Crystal record: MoPdGe2 (P21)

MoPdGe2 was derived from RuPdGe2 (P21; itself made from CoSi by substitution) by replacing Ru by Mo.

How was it computed?
Our DFT code relaxed the cell in PBEsol, with our DFT code's soft PAW datasets, plane waves to 420 eV, Gaussian smearing of 0.1 eV. A copy was also relaxed with the machine-learned potential PET-OMat-S.

Computing times, on virtual CPUs of a shared Intel Xeon (Granite Rapids) server
Method | k-points | One run
PBEsol (our DFT code) | 8×8×8 | 3.4 min on 2 CPUs
r2SCAN (VASP) | 8×8×8 | not given
HSE06 (our DFT code) | 4×4×4 | 3.5 min on 2 CPUs
PET-OMat-S | n/a | under 1 s on 1 CPU
One run is the wall time to compute the 8-atom cell from scratch, at fixed geometry with those k-points, plus any analysis of its bands, orbitals and charges, which differs between methods.

What does the calculation predict?
Property | Method and value
Formation energy (eV/atom) | PBEsol gives −0.284, PET-OMat-S gives −0.201
Volume per atom (Å³) | PBEsol gives 15.13, PET-OMat-S gives 15.71
Bulk modulus (GPa) | PET-OMat-S gives 144

It has no band gap in PBEsol.

What is known of its stability?
At 0 K, PET-OMat-S finds no imaginary vibration in a supercell of 64 atoms.

Where are the atoms?
The crystal is monoclinic (P21). Its primitive cell in JSON:
{"lattice_angstrom": [[5.0572, 0.0, 0.081], [0.0, 4.8494, 0.0], [0.0828, 0.0, 4.9366]], "species": ["Ge", "Ge", "Ge", "Ge", "Mo", "Mo", "Pd", "Pd"], "fractional": [[0.9242, 0.3406, 0.3509], [0.0758, 0.8406, 0.6491], [0.4241, 0.6585, 0.1346], [0.5759, 0.1585, 0.8654], [0.6032, 0.6338, 0.6188], [0.3968, 0.1338, 0.3812], [0.1016, 0.3671, 0.8635], [0.8984, 0.8671, 0.1365]]}